Relaxed structures: Sr2RuNbO6

One point defect at a time was put into Sr2RuNbO6: O vacancy (4-fold site); O vacancy (6-fold site). The perfect cell has 30 atoms. Its lattice was held, and the atoms relaxed.

A neutral O vacancy (4-fold site) in Sr2RuNbO6 (I4/m), 30-atom cell, spin-polarized, relaxed in PBEsol:
29
Lattice="0 5.5724 0 5.5724 0 0 -2.7862 2.7862 -11.9177" pbc="T T T"
O -1.252 4.02 -11.901
Ru -0.019 5.592 -11.903
O 1.225 7.153 -11.907
O 1.55 4.335 -11.842
Sr 0.027 2.822 -9.967
Sr 2.8 5.557 -9.953
O 2.876 2.701 -9.926
O -0.099 5.688 -9.891
Ru 2.929 2.656 -7.945
O 1.161 4.034 -7.945
O -1.513 4.314 -7.945
Nb 0.024 5.546 -7.945
O 1.542 6.795 -7.945
O 2.876 2.701 -5.964
O -0.099 5.688 -5.999
Sr 0.027 2.822 -5.923
Sr 2.8 5.557 -5.938
O 1.225 1.58 -3.983
Nb 2.785 2.781 -3.969
O 4.321 4.02 -3.99
O 1.55 4.335 -4.048
Ru -0.019 5.592 -3.987
O 3.994 1.234 -3.911
Sr -0.029 2.776 -1.987
O 2.786 2.793 -1.993
O 0 5.579 -1.979
Sr 2.758 5.562 -1.985
O 1.207 4.02 -0.062
Nb -0.001 5.567 -0.003
